Relaxed structures: BaI2

In BaI2, every Ba atom was replaced by Ca or Sr. Each began in the structure of BaI2, and the atoms and the lattice relaxed within its symmetry.

BaI2 (P-62m), relaxed in r2SCAN (our DFT code):
{"group": "P-62m", "cell": {"a": 9.223, "c": 5.22}, "sites": [["Ba", "1a", 0, 0, 0], ["Ba", "2d", "1/3", "2/3", 0.5], ["I", "3f", 0, 0.4072, 0], ["I", "3g", 0, 0.7431, 0.5]]}

BaI2 (P-62m), relaxed in AM05 (Quantum ESPRESSO):
{"group": "P-62m", "cell": {"a": 9.125, "c": 5.182}, "sites": [["Ba", "1a", 0, 0, 0], ["Ba", "2d", "1/3", "2/3", 0.5], ["I", "3f", 0, 0.4067, 0], ["I", "3g", 0, 0.7433, 0.5]]}

BaI2 (P-62m), relaxed in mBEEF (VASP):
{"group": "P-62m", "cell": {"a": 9.308, "c": 5.338}, "sites": [["Ba", "1a", 0, 0, 0], ["Ba", "2d", "1/3", "2/3", 0.5], ["I", "3f", 0, 0.4068, 0], ["I", "3g", 0, 0.7422, 0.5]]}

CaI2 (P-62m), unstable to distortion according to a learned potential, relaxed in r2SCAN (our DFT code):
{"group": "P-62m", "cell": {"a": 8.592, "c": 4.956}, "sites": [["Ca", "1a", 0, 0, 0], ["Ca", "2d", "1/3", "2/3", 0.5], ["I", "3f", 0, 0.4035, 0], ["I", "3g", 0, 0.7412, 0.5]]}

CaI2 (P-62m), unstable to distortion according to a learned potential, relaxed in PBEsol (our DFT code):
{"group": "P-62m", "cell": {"a": 8.47, "c": 4.795}, "sites": [["Ca", "1a", 0, 0, 0], ["Ca", "2d", "1/3", "2/3", 0.5], ["I", "3f", 0, 0.4043, 0], ["I", "3g", 0, 0.7424, 0.5]]}

CaI2 (P-62m), unstable to distortion according to a learned potential, relaxed in AM05 (Quantum ESPRESSO):
{"group": "P-62m", "cell": {"a": 8.509, "c": 4.874}, "sites": [["Ca", "1a", 0, 0, 0], ["Ca", "2d", "1/3", "2/3", 0.5], ["I", "3f", 0, 0.4036, 0], ["I", "3g", 0, 0.742, 0.5]]}

CaI2 (P-62m), unstable to distortion according to a learned potential, relaxed in mBEEF (VASP):
{"group": "P-62m", "cell": {"a": 8.653, "c": 5.038}, "sites": [["Ca", "1a", 0, 0, 0], ["Ca", "2d", "1/3", "2/3", 0.5], ["I", "3f", 0, 0.4018, 0], ["I", "3g", 0, 0.7395, 0.5]]}

SrI2 (P-62m), relaxed in r2SCAN (our DFT code):
{"group": "P-62m", "cell": {"a": 8.908, "c": 5.056}, "sites": [["I", "3f", 0, 0.4057, 0], ["I", "3g", 0, 0.7426, 0.5], ["Sr", "1a", 0, 0, 0], ["Sr", "2d", "1/3", "2/3", 0.5]]}

SrI2 (P-62m), relaxed in PBEsol (our DFT code):
{"group": "P-62m", "cell": {"a": 8.753, "c": 4.928}, "sites": [["I", "3f", 0, 0.4053, 0], ["I", "3g", 0, 0.7429, 0.5], ["Sr", "1a", 0, 0, 0], ["Sr", "2d", "1/3", "2/3", 0.5]]}

SrI2 (P-62m), relaxed in AM05 (Quantum ESPRESSO):
{"group": "P-62m", "cell": {"a": 8.812, "c": 5.007}, "sites": [["I", "3f", 0, 0.4052, 0], ["I", "3g", 0, 0.7429, 0.5], ["Sr", "1a", 0, 0, 0], ["Sr", "2d", "1/3", "2/3", 0.5]]}

SrI2 (P-62m), relaxed in mBEEF (VASP):
{"group": "P-62m", "cell": {"a": 8.976, "c": 5.179}, "sites": [["I", "3f", 0, 0.4047, 0], ["I", "3g", 0, 0.7413, 0.5], ["Sr", "1a", 0, 0, 0], ["Sr", "2d", "1/3", "2/3", 0.5]]}

SrI2 (P-62m), held on the lattice of BaI2, relaxed in r2SCAN (our DFT code):
{"group": "P-62m", "cell": {"a": 9.223, "c": 5.22}, "sites": [["I", "3f", 0, 0.4036, 0], ["I", "3g", 0, 0.7409, 0.5], ["Sr", "1a", 0, 0, 0], ["Sr", "2d", "1/3", "2/3", 0.5]]}

SrI2 (P-62m), held on the lattice of BaI2, relaxed in PBEsol (our DFT code):
{"group": "P-62m", "cell": {"a": 9.036, "c": 5.086}, "sites": [["I", "3f", 0, 0.4036, 0], ["I", "3g", 0, 0.7416, 0.5], ["Sr", "1a", 0, 0, 0], ["Sr", "2d", "1/3", "2/3", 0.5]]}

SrI2 (P-62m), held on the lattice of BaI2, relaxed in AM05 (Quantum ESPRESSO):
{"group": "P-62m", "cell": {"a": 9.125, "c": 5.182}, "sites": [["I", "3f", 0, 0.4024, 0], ["I", "3g", 0, 0.7406, 0.5], ["Sr", "1a", 0, 0, 0], ["Sr", "2d", "1/3", "2/3", 0.5]]}

SrI2 (P-62m), held on the lattice of BaI2, relaxed in mBEEF (VASP):
{"group": "P-62m", "cell": {"a": 9.309, "c": 5.341}, "sites": [["I", "3f", 0, 0.4007, 0], ["I", "3g", 0, 0.7379, 0.5], ["Sr", "1a", 0, 0, 0], ["Sr", "2d", "1/3", "2/3", 0.5]]}
